Relaxed structures: Al4C2Ge

In Al4C2Ge at 3 GPa, every Al atom was replaced by B, In or Au. Each began in the structure of Al4C2Ge, and the atoms and the lattice relaxed at 3 GPa within its symmetry.

B4C2Ge (R3m), at 3 GPa, relaxed in PBE:
{"group": "R3m", "cell": {"a": 2.681, "c": 28.216}, "sites": [["B", "3a", 0, 0, 0.1208], ["B", "3a", 0, 0, 0.3223], ["B", "3a", 0, 0, 0.71], ["B", "3a", 0, 0, 0.8207], ["C", "3a", 0, 0, 0.0155], ["C", "3a", 0, 0, 0.766], ["Ge", "3a", 0, 0, 0.2447]]}

In4C2Ge (R3m), at 3 GPa, relaxed in PBE:
{"group": "R3m", "cell": {"a": 3.54, "c": 38.817}, "sites": [["C", "3a", 0, 0, 0.0095], ["C", "3a", 0, 0, 0.7636], ["Ge", "3a", 0, 0, 0.2422], ["In", "3a", 0, 0, 0.1136], ["In", "3a", 0, 0, 0.3114], ["In", "3a", 0, 0, 0.7073], ["In", "3a", 0, 0, 0.8524]]}

Au4C2Ge (R3m), at 3 GPa, relaxed in PBE:
{"group": "R3m", "cell": {"a": 3.21, "c": 37.486}, "sites": [["Au", "3a", 0, 0, 0.1463], ["Au", "3a", 0, 0, 0.2903], ["Au", "3a", 0, 0, 0.6961], ["Au", "3a", 0, 0, 0.8741], ["C", "3a", 0, 0, 0.2352], ["C", "3a", 0, 0, 0.9945], ["Ge", "3a", 0, 0, 0.7635]]}
